Monoclinic Nb2MoSe6 from first principles

The starting structure is a calculated one from the Alexandria database (agm005756580).

Method
Our DFT code relaxed the cell in r2SCAN+D3(BJ), with our DFT code's soft PAW datasets, plane waves to 500 eV, Gaussian smearing of 0.1 eV. A copy was also relaxed with the hybrid HSE06+D3(BJ) (our DFT code) and rVV10 (our DFT code).

Computing times, on virtual CPUs of a shared Intel Xeon server
Method | k-points | One run
r2SCAN+D3(BJ) (our DFT code) | 10×5×10 | 3.8 min on 4 CPUs
rVV10 (our DFT code) | 10×5×10 | 2.7 min on 2 CPUs
OFR2 (VASP) | 10×5×10 | not given
r2SCAN+SOC (our DFT code) | 10×5×10 | 4.2 min on 6 CPUs
HSE06+D3(BJ) (our DFT code) | 10×5×10 | 2.4 min on 16 CPUs
One run is the wall time to compute the 9-atom cell from scratch, at fixed geometry with those k-points, plus any analysis of its bands, orbitals and charges, which differs between methods.

HSE06+D3(BJ) (our DFT code): In tests on layered crystals, this functional made a layer's own lattice about 1% too small, and put the layers about 3% too close. HSE06+D3(BJ) tends to make a metal's bands too wide and its moments too large, so a GGA is often nearer to measurement. The density of states is a broadened average over interpolated bands, and can be 20% or more from the value at the Fermi level itself.

Properties
Property | r2SCAN+D3(BJ) | HSE06+D3(BJ) | rVV10
Formation energy (eV/atom) | −0.842 | −0.823 | −0.679
Volume per atom (Å³) | 21.83 | 20.20 | 22.65
Density of states at E_F (states/eV per atom) | 0.28 | 0.18 | 0.35

It has no band gap in r2SCAN+D3(BJ), and the states at the Fermi level are mainly Se p, Nb d and Mo d. It has none in HSE06+D3(BJ) either. With 13×6×13 k-points in place of 10×5×10, r2SCAN+D3(BJ) gives a density of states at E_F of 0.32 states/eV per atom. The tight-binding model GFN1-xTB has no result, as it relaxes the crystal to another structure.

Structure
data_Nb2MoSe6
_symmetry_space_group_name_H-M 'C2/m'
_symmetry_Int_Tables_number 12
_cell_length_a 16.327
_cell_length_b 3.441
_cell_length_c 7.49
_cell_angle_alpha 90
_cell_angle_beta 110.93
_cell_angle_gamma 90
loop_
_atom_site_label
_atom_site_fract_x
_atom_site_fract_y
_atom_site_fract_z
Se1 0.1686 0 0.0631
Se2 0.1723 0 0.5692
Se3 0.4895 0 0.2491
Nb1 0.6472 0 0.2914
Mo1 0 0 0